Relaxed structures: BaSrIr2Rh4In8

In BaSrIr2Rh4In8, every Ir atom was replaced by Co, Ni, Ru or Pd. Each began in the structure of BaSrIr2Rh4In8, and the atoms and the lattice relaxed within its symmetry.

BaSrCo2Rh4In8 (P2/m), relaxed in PBEsol:
{"group": "P2/m", "cell": {"a": 7.693, "b": 4.437, "c": 10.169, "beta": 104.58}, "sites": [["Ba", "1e", 0.5, 0.5, 0], ["Co", "1f", 0, 0.5, 0.5], ["Co", "1g", 0.5, 0, 0.5], ["In", "2m", 0.1351, 0, 0.408], ["In", "2m", 0.4056, 0, 0.2274], ["In", "2n", 0.0874, 0.5, 0.7745], ["In", "2n", 0.3647, 0.5, 0.5966], ["Rh", "2m", 0.2273, 0, 0.684], ["Rh", "2n", 0.2735, 0.5, 0.3222], ["Sr", "1a", 0, 0, 0]]}

BaSrCo2Rh4In8 (P2/m), relaxed in HSE06:
{"group": "P2/m", "cell": {"a": 7.733, "b": 4.465, "c": 10.32, "beta": 104.33}, "sites": [["Ba", "1e", 0.5, 0.5, 0], ["Co", "1f", 0, 0.5, 0.5], ["Co", "1g", 0.5, 0, 0.5], ["In", "2m", 0.1353, 0, 0.4096], ["In", "2m", 0.407, 0, 0.2327], ["In", "2n", 0.0851, 0.5, 0.768], ["In", "2n", 0.3646, 0.5, 0.5958], ["Rh", "2m", 0.2273, 0, 0.6816], ["Rh", "2n", 0.2741, 0.5, 0.3259], ["Sr", "1a", 0, 0, 0]]}

BaSrNi2Rh4In8 (P2/m), relaxed in PBEsol:
{"group": "P2/m", "cell": {"a": 7.756, "b": 4.424, "c": 10.227, "beta": 105.29}, "sites": [["Ba", "1e", 0.5, 0.5, 0], ["In", "2m", 0.1353, 0, 0.4073], ["In", "2m", 0.4053, 0, 0.2256], ["In", "2n", 0.0871, 0.5, 0.7766], ["In", "2n", 0.3649, 0.5, 0.5983], ["Ni", "1f", 0, 0.5, 0.5], ["Ni", "1g", 0.5, 0, 0.5], ["Rh", "2m", 0.2248, 0, 0.6821], ["Rh", "2n", 0.2754, 0.5, 0.3248], ["Sr", "1a", 0, 0, 0]]}

BaSrNi2Rh4In8 (P2/m), relaxed in HSE06:
{"group": "P2/m", "cell": {"a": 7.802, "b": 4.433, "c": 10.452, "beta": 105.37}, "sites": [["Ba", "1e", 0.5, 0.5, 0], ["In", "2m", 0.1368, 0, 0.4099], ["In", "2m", 0.4071, 0, 0.2306], ["In", "2n", 0.0853, 0.5, 0.7712], ["In", "2n", 0.3638, 0.5, 0.5957], ["Ni", "1f", 0, 0.5, 0.5], ["Ni", "1g", 0.5, 0, 0.5], ["Rh", "2m", 0.2226, 0, 0.6791], ["Rh", "2n", 0.2773, 0.5, 0.3277], ["Sr", "1a", 0, 0, 0]]}

BaSrRu2Rh4In8 (P2/m), relaxed in PBEsol:
{"group": "P2/m", "cell": {"a": 7.752, "b": 4.476, "c": 10.21, "beta": 104.56}, "sites": [["Ba", "1e", 0.5, 0.5, 0], ["In", "2m", 0.134, 0, 0.4047], ["In", "2m", 0.4044, 0, 0.225], ["In", "2n", 0.0883, 0.5, 0.7766], ["In", "2n", 0.3655, 0.5, 0.5993], ["Rh", "2m", 0.229, 0, 0.6881], ["Rh", "2n", 0.2726, 0.5, 0.3183], ["Ru", "1f", 0, 0.5, 0.5], ["Ru", "1g", 0.5, 0, 0.5], ["Sr", "1a", 0, 0, 0]]}

BaSrRu2Rh4In8 (P2/m), relaxed in HSE06:
{"group": "P2/m", "cell": {"a": 7.782, "b": 4.489, "c": 10.389, "beta": 104.4}, "sites": [["Ba", "1e", 0.5, 0.5, 0], ["In", "2m", 0.135, 0, 0.4079], ["In", "2m", 0.4064, 0, 0.2308], ["In", "2n", 0.0869, 0.5, 0.7709], ["In", "2n", 0.3644, 0.5, 0.5956], ["Rh", "2m", 0.2296, 0, 0.6884], ["Rh", "2n", 0.2722, 0.5, 0.3177], ["Ru", "1f", 0, 0.5, 0.5], ["Ru", "1g", 0.5, 0, 0.5], ["Sr", "1a", 0, 0, 0]]}

BaSrPd2Rh4In8 (P2/m), relaxed in PBEsol:
{"group": "P2/m", "cell": {"a": 7.838, "b": 4.477, "c": 10.265, "beta": 105.27}, "sites": [["Ba", "1e", 0.5, 0.5, 0], ["In", "2m", 0.1329, 0, 0.4006], ["In", "2m", 0.4033, 0, 0.2201], ["In", "2n", 0.0892, 0.5, 0.7818], ["In", "2n", 0.3673, 0.5, 0.6036], ["Pd", "1f", 0, 0.5, 0.5], ["Pd", "1g", 0.5, 0, 0.5], ["Rh", "2m", 0.2253, 0, 0.6811], ["Rh", "2n", 0.2746, 0.5, 0.3238], ["Sr", "1a", 0, 0, 0]]}

BaSrPd2Rh4In8 (P2/m), relaxed in HSE06:
{"group": "P2/m", "cell": {"a": 7.883, "b": 4.489, "c": 10.501, "beta": 105.24}, "sites": [["Ba", "1e", 0.5, 0.5, 0], ["In", "2m", 0.1341, 0, 0.4034], ["In", "2m", 0.4048, 0, 0.2253], ["In", "2n", 0.0875, 0.5, 0.7763], ["In", "2n", 0.3664, 0.5, 0.601], ["Pd", "1f", 0, 0.5, 0.5], ["Pd", "1g", 0.5, 0, 0.5], ["Rh", "2m", 0.2237, 0, 0.6782], ["Rh", "2n", 0.2759, 0.5, 0.3269], ["Sr", "1a", 0, 0, 0]]}

BaSrNi2Rh4In8 (P2/m), held on the lattice of BaSrIr2Rh4In8, relaxed in r2SCAN:
{"group": "P2/m", "cell": {"a": 7.803, "b": 4.502, "c": 10.406, "beta": 104.42}, "sites": [["Ba", "1e", 0.5, 0.5, 0], ["In", "2m", 0.1355, 0, 0.4085], ["In", "2m", 0.4072, 0, 0.231], ["In", "2n", 0.0847, 0.5, 0.7713], ["In", "2n", 0.3647, 0.5, 0.5972], ["Ni", "1f", 0, 0.5, 0.5], ["Ni", "1g", 0.5, 0, 0.5], ["Rh", "2m", 0.2243, 0, 0.6781], ["Rh", "2n", 0.2762, 0.5, 0.3291], ["Sr", "1a", 0, 0, 0]]}

BaSrNi2Rh4In8 (P2/m), held on the lattice of BaSrIr2Rh4In8, relaxed in PBEsol:
{"group": "P2/m", "cell": {"a": 7.764, "b": 4.48, "c": 10.235, "beta": 104.59}, "sites": [["Ba", "1e", 0.5, 0.5, 0], ["In", "2m", 0.135, 0, 0.4071], ["In", "2m", 0.4062, 0, 0.2274], ["In", "2n", 0.0864, 0.5, 0.7748], ["In", "2n", 0.3652, 0.5, 0.5984], ["Ni", "1f", 0, 0.5, 0.5], ["Ni", "1g", 0.5, 0, 0.5], ["Rh", "2m", 0.2252, 0, 0.6805], ["Rh", "2n", 0.2751, 0.5, 0.3263], ["Sr", "1a", 0, 0, 0]]}

BaSrNi2Rh4In8 (P2/m), held on the lattice of BaSrIr2Rh4In8, relaxed in HSE06:
{"group": "P2/m", "cell": {"a": 7.784, "b": 4.496, "c": 10.431, "beta": 104.31}, "sites": [["Ba", "1e", 0.5, 0.5, 0], ["In", "2m", 0.1364, 0, 0.4094], ["In", "2m", 0.4087, 0, 0.232], ["In", "2n", 0.0841, 0.5, 0.7698], ["In", "2n", 0.364, 0.5, 0.5957], ["Ni", "1f", 0, 0.5, 0.5], ["Ni", "1g", 0.5, 0, 0.5], ["Rh", "2m", 0.2232, 0, 0.6775], ["Rh", "2n", 0.2768, 0.5, 0.3289], ["Sr", "1a", 0, 0, 0]]}
